Relaxed structures: MoNi4

In MoNi4, a fraction x of the Mo atoms was replaced by W. Every composition used one cell of 10 atoms with 2 of these sites, and the atoms and the lattice relaxed.

MoNi4 (I4/m), relaxed in PBEsol (VASP):
{"group": "I4/m", "cell": {"a": 5.654, "c": 3.509}, "sites": [["Mo", "2a", 0, 0, 0], ["Ni", "8h", 0.0994, 0.3011, 0.5]]}
